Relaxed structures: Sn7Ge3Si6

Biaxial strain was applied to Sn7Ge3Si6 in the (010) plane. Positive strain is tensile. Indices refer to the conventional cell of the ordered crystal (Pm). The atoms and the rest of the lattice relaxed, so that the only stress is the imposed one.

Sn7Ge3Si6 (Pm), relaxed in PBEsol (VASP):
{"group": "Pm", "cell": {"a": 7.308, "b": 4.158, "c": 13.902, "beta": 90.19}, "sites": [["Ge", "1a", 0.1675, 0, 0.5208], ["Ge", "1b", 0.3262, 0.5, 0.9702], ["Ge", "1b", 0.6636, 0.5, 0.242], ["Si", "1a", 0.1684, 0, 0.2387], ["Si", "1a", 0.1705, 0, 0.6984], ["Si", "1a", 0.8457, 0, 0.2844], ["Si", "1a", 0.8548, 0, 0.4547], ["Si", "1b", 0.3156, 0.5, 0.4615], ["Si", "1b", 0.3222, 0.5, 0.2903], ["Sn", "1a", 0.1814, 0, 0.0521], ["Sn", "1a", 0.84, 0, 0.973], ["Sn", "1a", 0.8569, 0, 0.7755], ["Sn", "1b", 0.3143, 0.5, 0.7782], ["Sn", "1b", 0.6471, 0.5, 0.0505], ["Sn", "1b", 0.6602, 0.5, 0.7041], ["Sn", "1b", 0.6656, 0.5, 0.5057]]}

Sn7Ge3Si6 (Pm), -1.5% biaxial strain in the (010) plane, relaxed in r2SCAN (VASP):
{"group": "Pm", "cell": {"a": 7.225, "b": 4.229, "c": 13.736, "beta": 90.19}, "sites": [["Ge", "1a", 0.1688, 0, 0.5206], ["Ge", "1b", 0.3223, 0.5, 0.9704], ["Ge", "1b", 0.6638, 0.5, 0.2394], ["Si", "1a", 0.1706, 0, 0.2386], ["Si", "1a", 0.1732, 0, 0.6991], ["Si", "1a", 0.8425, 0, 0.2839], ["Si", "1a", 0.8516, 0, 0.4556], ["Si", "1b", 0.3159, 0.5, 0.4623], ["Si", "1b", 0.3228, 0.5, 0.2902], ["Sn", "1a", 0.1819, 0, 0.0509], ["Sn", "1a", 0.8365, 0, 0.9738], ["Sn", "1a", 0.8564, 0, 0.7752], ["Sn", "1b", 0.3135, 0.5, 0.7776], ["Sn", "1b", 0.648, 0.5, 0.0474], ["Sn", "1b", 0.6643, 0.5, 0.7071], ["Sn", "1b", 0.6679, 0.5, 0.5078]]}

Sn7Ge3Si6 (Pm), -1.5% biaxial strain in the (010) plane, relaxed in PBEsol (VASP):
{"group": "Pm", "cell": {"a": 7.199, "b": 4.211, "c": 13.693, "beta": 90.19}, "sites": [["Ge", "1a", 0.1691, 0, 0.5199], ["Ge", "1b", 0.3224, 0.5, 0.9699], ["Ge", "1b", 0.664, 0.5, 0.2422], ["Si", "1a", 0.1708, 0, 0.24], ["Si", "1a", 0.1738, 0, 0.6982], ["Si", "1a", 0.8437, 0, 0.2833], ["Si", "1a", 0.8526, 0, 0.4552], ["Si", "1b", 0.3133, 0.5, 0.4623], ["Si", "1b", 0.321, 0.5, 0.2898], ["Sn", "1a", 0.184, 0, 0.0523], ["Sn", "1a", 0.8377, 0, 0.9741], ["Sn", "1a", 0.8566, 0, 0.7755], ["Sn", "1b", 0.313, 0.5, 0.7775], ["Sn", "1b", 0.6477, 0.5, 0.0497], ["Sn", "1b", 0.6639, 0.5, 0.705], ["Sn", "1b", 0.6666, 0.5, 0.5051]]}

Sn7Ge3Si6 (Pm), +1.5% biaxial strain in the (010) plane, relaxed in r2SCAN (VASP):
{"group": "Pm", "cell": {"a": 7.445, "b": 4.141, "c": 14.154, "beta": 90.19}, "sites": [["Ge", "1a", 0.1653, 0, 0.5214], ["Ge", "1b", 0.3294, 0.5, 0.9712], ["Ge", "1b", 0.6641, 0.5, 0.2399], ["Si", "1a", 0.1664, 0, 0.2374], ["Si", "1a", 0.1685, 0, 0.6992], ["Si", "1a", 0.8464, 0, 0.2858], ["Si", "1a", 0.854, 0, 0.4545], ["Si", "1b", 0.317, 0.5, 0.4609], ["Si", "1b", 0.3221, 0.5, 0.2908], ["Sn", "1a", 0.1787, 0, 0.0512], ["Sn", "1a", 0.8418, 0, 0.972], ["Sn", "1a", 0.8579, 0, 0.7754], ["Sn", "1b", 0.3166, 0.5, 0.7785], ["Sn", "1b", 0.6476, 0.5, 0.0493], ["Sn", "1b", 0.6593, 0.5, 0.7048], ["Sn", "1b", 0.6648, 0.5, 0.5077]]}

Sn7Ge3Si6 (Pm), +1.5% biaxial strain in the (010) plane, relaxed in PBEsol (VASP):
{"group": "Pm", "cell": {"a": 7.418, "b": 4.111, "c": 14.11, "beta": 90.19}, "sites": [["Ge", "1a", 0.1662, 0, 0.5209], ["Ge", "1b", 0.3287, 0.5, 0.9706], ["Ge", "1b", 0.6636, 0.5, 0.2418], ["Si", "1a", 0.1669, 0, 0.2383], ["Si", "1a", 0.1682, 0, 0.698], ["Si", "1a", 0.8471, 0, 0.2854], ["Si", "1a", 0.8559, 0, 0.4542], ["Si", "1b", 0.3173, 0.5, 0.4607], ["Si", "1b", 0.323, 0.5, 0.2907], ["Sn", "1a", 0.1795, 0, 0.0525], ["Sn", "1a", 0.8425, 0, 0.9723], ["Sn", "1a", 0.8581, 0, 0.7756], ["Sn", "1b", 0.3153, 0.5, 0.7786], ["Sn", "1b", 0.6459, 0.5, 0.0511], ["Sn", "1b", 0.6574, 0.5, 0.7034], ["Sn", "1b", 0.6645, 0.5, 0.5061]]}

Sn7Ge3Si6 (Pm), +3% biaxial strain in the (010) plane, relaxed in r2SCAN (VASP):
{"group": "Pm", "cell": {"a": 7.555, "b": 4.105, "c": 14.364, "beta": 90.19}, "sites": [["Ge", "1a", 0.1642, 0, 0.5211], ["Ge", "1b", 0.3317, 0.5, 0.9716], ["Ge", "1b", 0.6644, 0.5, 0.24], ["Si", "1a", 0.1652, 0, 0.2376], ["Si", "1a", 0.1668, 0, 0.6987], ["Si", "1a", 0.8472, 0, 0.2865], ["Si", "1a", 0.8543, 0, 0.4539], ["Si", "1b", 0.3173, 0.5, 0.4603], ["Si", "1b", 0.3213, 0.5, 0.2913], ["Sn", "1a", 0.178, 0, 0.0519], ["Sn", "1a", 0.8448, 0, 0.9716], ["Sn", "1a", 0.8593, 0, 0.7754], ["Sn", "1b", 0.3176, 0.5, 0.7784], ["Sn", "1b", 0.647, 0.5, 0.0499], ["Sn", "1b", 0.6573, 0.5, 0.7039], ["Sn", "1b", 0.6635, 0.5, 0.5078]]}

Sn7Ge3Si6 (Pm), +3% biaxial strain in the (010) plane, relaxed in PBEsol (VASP):
{"group": "Pm", "cell": {"a": 7.528, "b": 4.071, "c": 14.318, "beta": 90.19}, "sites": [["Ge", "1a", 0.1649, 0, 0.5206], ["Ge", "1b", 0.331, 0.5, 0.9712], ["Ge", "1b", 0.6633, 0.5, 0.2416], ["Si", "1a", 0.1654, 0, 0.2384], ["Si", "1a", 0.1669, 0, 0.6974], ["Si", "1a", 0.8475, 0, 0.2862], ["Si", "1a", 0.8561, 0, 0.4536], ["Si", "1b", 0.3179, 0.5, 0.4599], ["Si", "1b", 0.3226, 0.5, 0.2912], ["Sn", "1a", 0.1784, 0, 0.0533], ["Sn", "1a", 0.8456, 0, 0.972], ["Sn", "1a", 0.8603, 0, 0.7754], ["Sn", "1b", 0.3166, 0.5, 0.7786], ["Sn", "1b", 0.6452, 0.5, 0.0516], ["Sn", "1b", 0.6554, 0.5, 0.7025], ["Sn", "1b", 0.6629, 0.5, 0.5063]]}

Sn7Ge3Si6 (Pm), +3% biaxial strain in the (010) plane, other dimensions held, relaxed in r2SCAN (VASP):
{"group": "Pm", "cell": {"a": 7.555, "b": 4.179, "c": 14.364, "beta": 90.19}, "sites": [["Ge", "1a", 0.1646, 0, 0.5214], ["Ge", "1b", 0.3303, 0.5, 0.9718], ["Ge", "1b", 0.6649, 0.5, 0.2393], ["Si", "1a", 0.1658, 0, 0.2373], ["Si", "1a", 0.1676, 0, 0.6996], ["Si", "1a", 0.8468, 0, 0.2865], ["Si", "1a", 0.8532, 0, 0.4544], ["Si", "1b", 0.3171, 0.5, 0.4607], ["Si", "1b", 0.321, 0.5, 0.2912], ["Sn", "1a", 0.1782, 0, 0.051], ["Sn", "1a", 0.8426, 0, 0.9719], ["Sn", "1a", 0.8578, 0, 0.7753], ["Sn", "1b", 0.3175, 0.5, 0.7779], ["Sn", "1b", 0.6483, 0.5, 0.0487], ["Sn", "1b", 0.6597, 0.5, 0.7049], ["Sn", "1b", 0.6647, 0.5, 0.5082]]}

Sn7Ge3Si6 (Pm), +3% biaxial strain in the (010) plane, other dimensions held, relaxed in PBEsol (VASP):
{"group": "Pm", "cell": {"a": 7.528, "b": 4.158, "c": 14.318, "beta": 90.19}, "sites": [["Ge", "1a", 0.1652, 0, 0.5208], ["Ge", "1b", 0.3294, 0.5, 0.9713], ["Ge", "1b", 0.6643, 0.5, 0.241], ["Si", "1a", 0.1661, 0, 0.2382], ["Si", "1a", 0.1677, 0, 0.6985], ["Si", "1a", 0.8473, 0, 0.2861], ["Si", "1a", 0.8547, 0, 0.4541], ["Si", "1b", 0.3172, 0.5, 0.4605], ["Si", "1b", 0.3218, 0.5, 0.2911], ["Sn", "1a", 0.1792, 0, 0.0522], ["Sn", "1a", 0.8434, 0, 0.9722], ["Sn", "1a", 0.8582, 0, 0.7753], ["Sn", "1b", 0.3162, 0.5, 0.778], ["Sn", "1b", 0.6469, 0.5, 0.0503], ["Sn", "1b", 0.6581, 0.5, 0.7036], ["Sn", "1b", 0.6644, 0.5, 0.5066]]}
